Relaxed structures: MgRuGa

Films of MgRuGa with (100) faces were cut to different thicknesses. Each has the bulk's composition, and bare surfaces. Indices refer to the conventional cell of the ordered crystal (Amm2). The in-plane lattice was held at the bulk's, and all atoms relaxed.

The (100) surface of MgRuGa (Amm2), 6.3 Å film, relaxed in r2SCAN:
9
Lattice="3.2227 0 0 -1.6114 6.5664 0 0 0 17.1864" pbc="T T F"
Mg 0 0.05 6.411
Ga 0 4.12 6.365
Ru 1.611 2.281 6.743
Ga 0 1.747 8.593
Mg 1.611 4.237 8.593
Ru 0 6.328 8.593
Ru 1.611 2.281 10.443
Mg 0 0.05 10.775
Ga 0 4.12 10.821

The (100) surface of MgRuGa (Amm2), 6.3 Å film, relaxed in PBEsol:
9
Lattice="3.2039 0 0 -1.6019 6.5475 0 0 0 17.1864" pbc="T T F"
Ga 0 4.099 6.345
Mg 0 0.046 6.395
Ru 1.602 2.261 6.729
Ga 0 1.768 8.593
Mg 1.602 4.226 8.593
Ru 0 6.335 8.593
Ru 1.602 2.261 10.458
Mg 0 0.046 10.791
Ga 0 4.099 10.841

The (100) surface of MgRuGa (Amm2), 10.5 Å film, relaxed in r2SCAN:
15
Lattice="3.2227 0 0 -1.6114 6.5664 0 0 0 21.3727" pbc="T T F"
Mg 0 0.09 6.353
Ga 0 4.142 6.419
Ru 1.611 2.274 6.754
Ru 0 6.273 8.484
Ga 0 1.72 8.648
Mg 1.611 4.161 8.582
Ru 1.611 2.256 10.686
Ga 0 4.296 10.686
Mg 1.611 6.516 10.686
Ga 0 1.72 12.725
Mg 1.611 4.161 12.791
Ru 0 6.273 12.889
Ru 1.611 2.274 14.619
Mg 0 0.09 15.02
Ga 0 4.142 14.954

The (100) surface of MgRuGa (Amm2), 10.5 Å film, relaxed in PBEsol:
15
Lattice="3.2039 0 0 -1.6019 6.5475 0 0 0 21.3727" pbc="T T F"
Mg 0 0.08 6.337
Ga 0 4.111 6.397
Ru 1.602 2.25 6.765
Ru 0 6.271 8.485
Mg 1.602 4.158 8.574
Ga 0 1.727 8.66
Ru 1.602 2.258 10.686
Ga 0 4.289 10.686
Mg 1.602 6.503 10.686
Ga 0 1.727 12.713
Mg 1.602 4.158 12.799
Ru 0 6.271 12.888
Ru 1.602 2.25 14.608
Mg 0 0.08 15.036
Ga 0 4.111 14.975

The (100) surface of MgRuGa (Amm2), 14.7 Å film, relaxed in r2SCAN:
21
Lattice="3.2227 0 0 -1.6114 6.5664 0 0 0 25.5591" pbc="T T F"
Mg 0 0.143 6.324
Ga 0 4.207 6.463
Ru 1.611 2.317 6.761
Ru 0 6.267 8.437
Ga 0 1.718 8.639
Mg 1.611 4.16 8.613
Mg 1.611 6.512 10.639
Ru 1.611 2.234 10.707
Ga 0 4.289 10.719
Ga 0 1.639 12.78
Mg 1.611 4.044 12.78
Ru 0 6.184 12.78
Ga 0 4.289 14.84
Ru 1.611 2.234 14.852
Mg 1.611 6.512 14.92
Ga 0 1.718 16.92
Mg 1.611 4.16 16.946
Ru 0 6.267 17.122
Ru 1.611 2.317 18.798
Ga 0 4.207 19.097
Mg 0 0.143 19.235

The (100) surface of MgRuGa (Amm2), 14.7 Å film, relaxed in PBEsol:
21
Lattice="3.2039 0 0 -1.6019 6.5475 0 0 0 25.5591" pbc="T T F"
Mg 0 0.149 6.299
Ga 0 4.195 6.46
Ru 1.602 2.305 6.769
Ru 0 6.259 8.424
Ga 0 1.722 8.648
Mg 1.602 4.151 8.615
Mg 1.602 6.491 10.633
Ru 1.602 2.224 10.713
Ga 0 4.271 10.723
Ga 0 1.629 12.78
Mg 1.602 4.023 12.78
Ru 0 6.161 12.78
Ru 1.602 2.224 14.847
Ga 0 4.271 14.836
Mg 1.602 6.491 14.926
Ga 0 1.722 16.911
Mg 1.602 4.151 16.944
Ru 0 6.259 17.135
Ru 1.602 2.305 18.791
Ga 0 4.195 19.099
Mg 0 0.149 19.26
